Relaxed structures: KLiRhF6

Films of KLiRhF6 with (11-20) faces were cut to different thicknesses. Each has the bulk's composition, and bare surfaces. The in-plane lattice was held at the bulk's, and all atoms relaxed.

The (11-20) surface of KLiRhF6 (P312), 7.8 Å film, spin-polarized, relaxed in r2SCAN:
27
Lattice="5.8291 0 0 0 8.9964 0 0 0 20.2799" pbc="T T F"
F 1.84 2.825 6.535
F 1.772 6.215 6.799
F 1.753 8.906 6.875
K 0.088 4.263 7.406
Li 2.576 1.641 7.525
Rh 2.836 7.539 7.582
F 3.947 8.957 8.211
F 4.017 6.242 8.343
F 3.913 2.95 8.525
F 1.871 7.366 9.185
F 1.795 1.668 9.319
F 1.802 4.438 9.465
K 0 0.032 10.14
Rh 2.915 3.01 10.14
Li 2.915 5.884 10.14
F 4.027 4.438 10.815
F 4.034 1.668 10.961
F 3.958 7.366 11.094
F 1.916 2.95 11.755
F 1.812 6.242 11.937
F 1.882 8.957 12.069
Rh 2.993 7.539 12.698
Li 3.253 1.641 12.755
K 5.742 4.263 12.874
F 4.076 8.906 13.405
F 4.057 6.215 13.481
F 3.989 2.825 13.745

The (11-20) surface of KLiRhF6 (P312), 7.8 Å film, spin-polarized, relaxed in PBEsol:
27
Lattice="5.7749 0 0 0 9.054 0 0 0 20.2799" pbc="T T F"
F 1.856 2.852 6.554
F 1.778 6.25 6.758
F 1.75 8.951 6.814
K 0.108 4.314 7.364
Li 2.535 1.593 7.506
Rh 2.821 7.586 7.559
F 3.916 9.021 8.195
F 3.994 6.294 8.346
F 3.874 2.981 8.532
F 1.84 7.404 9.152
F 1.768 1.701 9.326
F 1.782 4.457 9.461
K 0 0.016 10.14
Rh 2.887 3.04 10.14
Li 2.887 5.949 10.14
F 3.992 4.457 10.819
F 4.007 1.701 10.954
F 3.935 7.404 11.128
F 1.901 2.981 11.748
F 1.781 6.294 11.934
F 1.859 9.021 12.085
Rh 2.954 7.586 12.721
Li 3.24 1.593 12.774
K 5.667 4.314 12.916
F 3.997 6.25 13.522
F 4.025 8.951 13.466
F 3.918 2.852 13.726

The (11-20) surface of KLiRhF6 (P312), 10.5 Å film, spin-polarized, relaxed in r2SCAN:
36
Lattice="5.8291 0 0 0 8.9964 0 0 0 22.8937" pbc="T T F"
F 2.027 2.879 6.621
F 1.742 6.209 6.788
F 1.713 8.904 6.882
K 0.133 4.204 7.396
Rh 2.818 7.534 7.55
Li 2.623 1.605 7.6
F 3.933 8.963 8.15
F 4.026 6.247 8.283
F 4.073 2.837 8.671
F 1.885 7.357 9.168
F 1.833 1.653 9.361
F 1.924 4.411 9.435
K 5.788 0.056 10.097
Rh 2.961 3.014 10.188
Li 3.054 5.956 10.165
F 4.083 4.467 10.867
F 3.977 1.687 11.119
F 3.956 7.483 11.126
F 1.873 2.985 11.768
F 1.852 6.185 11.774
F 1.746 8.965 12.026
Li 2.775 1.457 12.728
Rh 2.868 7.512 12.706
K 0.041 4.554 12.797
F 3.996 6.151 13.533
F 3.905 8.909 13.459
F 3.944 2.859 13.726
F 1.756 7.335 14.222
F 1.803 1.749 14.61
F 1.896 4.465 14.743
Rh 3.011 3.036 15.344
Li 3.206 6.103 15.294
K 5.696 8.702 15.498
F 4.116 4.406 16.012
F 4.088 1.71 16.106
F 3.802 7.378 16.273

The (11-20) surface of KLiRhF6 (P312), 10.5 Å film, spin-polarized, relaxed in PBEsol:
36
Lattice="5.7749 0 0 0 9.054 0 0 0 22.8937" pbc="T T F"
F 1.99 2.883 6.631
F 1.752 6.257 6.723
F 1.722 8.964 6.808
K 0.146 4.284 7.362
Rh 2.806 7.591 7.515
Li 2.609 1.577 7.568
F 3.908 9.031 8.137
F 3.997 6.297 8.279
F 4.018 2.897 8.651
F 1.848 7.398 9.118
F 1.839 1.665 9.378
F 1.881 4.412 9.429
K 5.727 0.039 10.078
Li 2.991 5.989 10.116
Rh 2.937 3.025 10.197
F 4.025 4.474 10.874
F 3.983 1.716 11.124
F 3.92 7.515 11.119
F 1.855 2.988 11.775
F 1.792 6.243 11.77
F 1.75 9.001 12.019
Rh 2.838 7.552 12.697
Li 2.784 1.462 12.778
K 0.048 4.566 12.816
F 3.936 6.192 13.516
F 3.894 8.939 13.465
F 3.927 2.871 13.776
F 1.757 7.424 14.243
F 1.778 1.77 14.615
F 1.866 4.504 14.757
Li 3.166 6.104 15.326
Rh 2.969 3.064 15.379
K 5.629 8.811 15.531
F 4.053 4.437 16.086
F 4.022 1.73 16.171
F 3.785 7.41 16.263
